Monoclinic TaV2Rh3Ni6 from first principles

TaV2Rh3Ni6 was modelled from VRhNi2 (P4/mmm) by replacing 33.3% of the V by Ta in an ordered pattern.

Structure relaxed by r2SCAN in our DFT code. Relaxed separately: the hybrid HSE06 (our DFT code), PBEsol (our DFT code) and the machine-learned potential PET-OMat-S.

Computing times, on virtual CPUs of a shared AMD EPYC server
Method | k-points | One run
r2SCAN (our DFT code) | 8×8×6 | 86 s on 2 CPUs
PBEsol (our DFT code) | 8×8×6 | 89 s on 1 CPU
MGGAC (VASP) | 8×8×6 | not given
r2SCAN+rVV10 (our DFT code) | 8×8×6 | 53 s on 2 CPUs
HSE06 (our DFT code) | 8×8×6 | 94 s on 12 CPUs
PET-OMat-S | n/a | 1.7 s on 1 CPU
One run is the wall time to compute the 12-atom cell from scratch, at fixed geometry with those k-points, plus any analysis of its bands, orbitals and charges, which differs between methods.

The properties listed below are for a state with no moment on Ni. HSE06 tends to make a metal's bands too wide and its moments too large, so a GGA is often nearer to measurement. The density of states is a broadened average over interpolated bands, and can be 20% or more from the value at the Fermi level itself.

Monoclinic, C2/m (No. 12), with a = 9.040 Å, b = 5.113 Å, c = 6.321 Å, β = 91.7°
Ta 2a (0, 0, 0)
V 4i (0.666, 0, 0.330)
Ni 4e (1/4, 1/4, 0), 8j (0.082, 0.253, 0.663)
Rh 4i (0.171, 0, 0.341), 2b (0, 1/2, 0)

At 0 K, PBEsol finds no imaginary vibration at the zone centre. Its r2SCAN energy of mixing from VRhNi2 and TaRhNi2 in the P4/mmm structure is +10 meV/atom.

Property | r2SCAN | HSE06 | PBEsol | PET-OMat-S
Formation energy (eV/atom) | −0.325 | −0.312 | −0.346 | −0.324
Volume per atom (Å³) | 12.17 | 12.05 | 12.03 | 12.48
Bulk modulus (GPa) | 251 | n/a | 255 | 219
Density of states within 0.4 eV of E_F (states/eV per atom) | 0.84 | 0.43 | 0.92 | n/a
Shear modulus (GPa) | 121 | n/a | 125 | 107
Debye temperature from elasticity (K) | 485 | n/a | 492 | 458

It has no band gap in r2SCAN, and the states at the Fermi level are mainly V d and Ni d. It has none in HSE06 either.